TaCo2B2 (I4/mmm)

This crystal was built from NbCo2B2 (I4/mmm) by replacing Nb by Ta.

We optimised the atoms and lattice with plane-wave r2SCAN in our DFT code, keeping the symmetry. For comparison we relaxed it with the hybrid HSE06 (our DFT code), PBEsol (our DFT code) and the machine-learned potential SevenNet-l3i5.

Computing times, on virtual CPUs of a shared Intel Xeon server
Method | k-points | One run
r2SCAN (our DFT code) | 11×11×11 | 46 s on 1 CPU
r2SCAN (VASP) | 11×11×11 | not given
PBEsol (our DFT code) | 11×11×11 | 36 s on 1 CPU
revTPSS (VASP) | 11×11×11 | not given
TASK (VASP) | 11×11×11 | not given
HSE06 (our DFT code) | 9×9×9 | 36 s on 4 CPUs
HSE03 (our DFT code) | 9×9×9 | 38 s on 4 CPUs
SevenNet-l3i5 | n/a | under 1 s on 1 CPU
PBEsol+DMFT (w2dynamics) | 16×16×16 | not given
One run is the wall time to compute the 5-atom cell from scratch, at fixed geometry with those k-points, plus any analysis of its bands, orbitals and charges, which differs between methods. DMFT's k-points and times are for primitive cells, which can have fewer atoms, and one run covers its bands and all the iterations of its loop.

The properties listed below are for a state with no moment on Co. HSE06 tends to make a metal's bands too wide and its moments too large, so a GGA is often nearer to measurement. The density of states is a broadened average over interpolated bands, and can be 20% or more from the value at the Fermi level itself.

The crystal is tetragonal (I4/mmm). Its primitive cell in JSON:
{"lattice_angstrom": [[1.161, -2.0676, -2.3713], [-1.161, 2.0676, -2.3713], [4.8331, -0.0056, 0.0]], "species": ["B", "B", "Co", "Co", "Ta"], "fractional": [[0.391, 0.609, 0.2179], [0.609, 0.391, 0.7821], [0.75, 0.75, 0.5], [0.25, 0.25, 0.5], [0.0, 0.0, 0.0]]}

At 0 K, r2SCAN finds no imaginary vibration at the zone centre.

Property | r2SCAN | HSE06 | PBEsol | SevenNet-l3i5
Formation energy (eV/atom) | −0.511 | −0.370 | −0.630 | −0.599
Volume per atom (Å³) | 9.47 | 9.39 | 9.40 | 9.73
Bulk modulus (GPa) | n/a | 323 | 317 | 295
Density of states at E_F (states/eV per atom) | 0.50 | 0.33 | 0.60 | n/a
Shear modulus (GPa) | n/a | 216 | 196 | 107
Debye temperature from elasticity (K) | n/a | 683 | 651 | 489
Highest phonon at Γ (cm⁻¹) | 666 | 653 | 672 | 813

It has no band gap in r2SCAN, and the states at the Fermi level are mainly Co d. It has none in HSE06 or HSE03 either. Dynamical mean-field theory (PBEsol+DMFT in w2dynamics; U = 7.3 eV and J = 0.88 eV on Co d) describes the paramagnet at 600 K. Such results depend on U and J. The paramagnet is a Fermi liquid. It has a mass enhancement of 1.2 and no large unscreened d moment.